Relaxed structures: AuSn

In AuSn, one Au atom in 16 was replaced by V, Cr or Ru. All runs used one cell of 32 atoms, in which the atoms and the lattice relaxed.

V substituting for Au in AuSn (P63/mmc), 1 in 16, spin-polarized, relaxed in r2SCAN:
{"group": "P-3m1", "cell": {"a": 8.69, "c": 11.177}, "sites": [["Au", "1b", 0, 0, 0.5], ["Au", "2c", 0, 0, 0.2466], ["Au", "3e", 0, 0.5, 0], ["Au", "3f", 0, 0.5, 0.5], ["Au", "6i", 0.0068, 0.5034, 0.2494], ["Sn", "2d", "1/3", "2/3", 0.3785], ["Sn", "2d", "1/3", "2/3", 0.8718], ["Sn", "6i", 0.1653, 0.3306, 0.1248], ["Sn", "6i", 0.1668, 0.3336, 0.627], ["V", "1a", 0, 0, 0]]}

V substituting for Au in AuSn (P63/mmc), 1 in 16, spin-polarized, relaxed in PBEsol:
{"group": "P-3m1", "cell": {"a": 8.643, "c": 11.055}, "sites": [["Au", "1b", 0, 0, 0.5], ["Au", "2c", 0, 0, 0.2467], ["Au", "3e", 0, 0.5, 0], ["Au", "3f", 0, 0.5, 0.5], ["Au", "6i", 0.0083, 0.5042, 0.2488], ["Sn", "2d", "1/3", "2/3", 0.3789], ["Sn", "2d", "1/3", "2/3", 0.8707], ["Sn", "6i", 0.1636, 0.3273, 0.1219], ["Sn", "6i", 0.167, 0.334, 0.6278], ["V", "1a", 0, 0, 0]]}

V substituting for Au in AuSn (P63/mmc), 1 in 16, spin-polarized, relaxed in HSE06:
{"group": "P-3m1", "cell": {"a": 8.7, "c": 11.154}, "sites": [["Au", "1b", 0, 0, 0.5], ["Au", "2c", 0, 0, 0.2478], ["Au", "3e", 0, 0.5, 0], ["Au", "3f", 0, 0.5, 0.5], ["Au", "6i", 0.0064, 0.5032, 0.2494], ["Sn", "2d", "1/3", "2/3", 0.3781], ["Sn", "2d", "1/3", "2/3", 0.872], ["Sn", "6i", 0.1653, 0.3306, 0.1257], ["Sn", "6i", 0.1669, 0.3339, 0.627], ["V", "1a", 0, 0, 0]]}

V substituting for Au in AuSn (P63/mmc), 1 in 16, spin-polarized, relaxed in HISS:
{"group": "P-3m1", "cell": {"a": 8.668, "c": 11.13}, "sites": [["Au", "1b", 0, 0, 0.5], ["Au", "2c", 0, 0, 0.2489], ["Au", "3e", 0, 0.5, 0], ["Au", "3f", 0, 0.5, 0.5], ["Au", "6i", 0.0052, 0.5026, 0.2496], ["Sn", "2d", "1/3", "2/3", 0.3779], ["Sn", "2d", "1/3", "2/3", 0.8726], ["Sn", "6i", 0.1657, 0.3313, 0.127], ["Sn", "6i", 0.1669, 0.3339, 0.6274], ["V", "1a", 0, 0, 0]]}

Cr substituting for Au in AuSn (P63/mmc), 1 in 16, spin-polarized, relaxed in r2SCAN:
{"group": "P-3m1", "cell": {"a": 8.698, "c": 11.165}, "sites": [["Au", "1b", 0, 0, 0.5], ["Au", "2c", 0, 0, 0.2445], ["Au", "3e", 0, 0.5, 0], ["Au", "3f", 0, 0.5, 0.5], ["Au", "6i", 0.0055, 0.5028, 0.25], ["Cr", "1a", 0, 0, 0], ["Sn", "2d", "1/3", "2/3", 0.3771], ["Sn", "2d", "1/3", "2/3", 0.8728], ["Sn", "6i", 0.1661, 0.3321, 0.6268], ["Sn", "6i", 0.1664, 0.3328, 0.1248]]}

Cr substituting for Au in AuSn (P63/mmc), 1 in 16, spin-polarized, relaxed in PBEsol:
{"group": "P-3m1", "cell": {"a": 8.644, "c": 11.042}, "sites": [["Au", "1b", 0, 0, 0.5], ["Au", "2c", 0, 0, 0.2453], ["Au", "3e", 0, 0.5, 0], ["Au", "3f", 0, 0.5, 0.5], ["Au", "6i", 0.0074, 0.5037, 0.2493], ["Cr", "1a", 0, 0, 0], ["Sn", "2d", "1/3", "2/3", 0.3777], ["Sn", "2d", "1/3", "2/3", 0.8717], ["Sn", "6i", 0.1642, 0.3284, 0.1216], ["Sn", "6i", 0.1664, 0.3328, 0.6274]]}

Cr substituting for Au in AuSn (P63/mmc), 1 in 16, spin-polarized, relaxed in HSE06:
{"group": "P-3m1", "cell": {"a": 8.713, "c": 11.151}, "sites": [["Au", "1b", 0, 0, 0.5], ["Au", "2c", 0, 0, 0.2455], ["Au", "3e", 0, 0.5, 0], ["Au", "3f", 0, 0.5, 0.5], ["Au", "6i", 0.0048, 0.5024, 0.2503], ["Cr", "1a", 0, 0, 0], ["Sn", "2d", "1/3", "2/3", 0.3771], ["Sn", "2d", "1/3", "2/3", 0.8731], ["Sn", "6i", 0.1661, 0.3323, 0.6267], ["Sn", "6i", 0.1669, 0.3337, 0.1261]]}

Cr substituting for Au in AuSn (P63/mmc), 1 in 16, spin-polarized, relaxed in HISS:
{"group": "P-3m1", "cell": {"a": 8.68, "c": 11.13}, "sites": [["Au", "1b", 0, 0, 0.5], ["Au", "2c", 0, 0, 0.246], ["Au", "3e", 0, 0.5, 0], ["Au", "3f", 0, 0.5, 0.5], ["Au", "6i", 0.0039, 0.502, 0.2505], ["Cr", "1a", 0, 0, 0], ["Sn", "2d", "1/3", "2/3", 0.3767], ["Sn", "2d", "1/3", "2/3", 0.8735], ["Sn", "6i", 0.1661, 0.3323, 0.6267], ["Sn", "6i", 0.1673, 0.3347, 0.1274]]}

Ru substituting for Au in AuSn (P63/mmc), 1 in 16, relaxed in r2SCAN:
{"group": "P-3m1", "cell": {"a": 8.637, "c": 11.2}, "sites": [["Au", "1b", 0, 0, 0.5], ["Au", "2c", 0, 0, 0.2534], ["Au", "3e", 0, 0.5, 0], ["Au", "3f", 0, 0.5, 0.5], ["Au", "6i", 0.0052, 0.5026, 0.2468], ["Ru", "1a", 0, 0, 0], ["Sn", "2d", "1/3", "2/3", 0.3769], ["Sn", "2d", "1/3", "2/3", 0.8732], ["Sn", "6i", 0.1584, 0.3168, 0.1177], ["Sn", "6i", 0.1688, 0.3376, 0.6256]]}

Ru substituting for Au in AuSn (P63/mmc), 1 in 16, relaxed in PBEsol:
{"group": "P-3m1", "cell": {"a": 8.596, "c": 11.1}, "sites": [["Au", "1b", 0, 0, 0.5], ["Au", "2c", 0, 0, 0.2531], ["Au", "3e", 0, 0.5, 0], ["Au", "3f", 0, 0.5, 0.5], ["Au", "6i", 0.0062, 0.5031, 0.2471], ["Ru", "1a", 0, 0, 0], ["Sn", "2d", "1/3", "2/3", 0.377], ["Sn", "2d", "1/3", "2/3", 0.8726], ["Sn", "6i", 0.1588, 0.3177, 0.1179], ["Sn", "6i", 0.1687, 0.3373, 0.626]]}

Ru substituting for Au in AuSn (P63/mmc), 1 in 16, relaxed in HSE06:
{"group": "P-3m1", "cell": {"a": 8.639, "c": 11.168}, "sites": [["Au", "1b", 0, 0, 0.5], ["Au", "2c", 0, 0, 0.2537], ["Au", "3e", 0, 0.5, 0], ["Au", "3f", 0, 0.5, 0.5], ["Au", "6i", 0.0062, 0.5031, 0.2466], ["Ru", "1a", 0, 0, 0], ["Sn", "2d", "1/3", "2/3", 0.3781], ["Sn", "2d", "1/3", "2/3", 0.8726], ["Sn", "6i", 0.1576, 0.3152, 0.1171], ["Sn", "6i", 0.169, 0.338, 0.6258]]}

Ru substituting for Au in AuSn (P63/mmc), 1 in 16, relaxed in HISS:
{"group": "P-3m1", "cell": {"a": 8.602, "c": 11.122}, "sites": [["Au", "1b", 0, 0, 0.5], ["Au", "2c", 0, 0, 0.2535], ["Au", "3e", 0, 0.5, 0], ["Au", "3f", 0, 0.5, 0.5], ["Au", "6i", 0.0058, 0.5029, 0.2467], ["Ru", "1a", 0, 0, 0], ["Sn", "2d", "1/3", "2/3", 0.3781], ["Sn", "2d", "1/3", "2/3", 0.8724], ["Sn", "6i", 0.1577, 0.3153, 0.117], ["Sn", "6i", 0.1688, 0.3376, 0.6257]]}
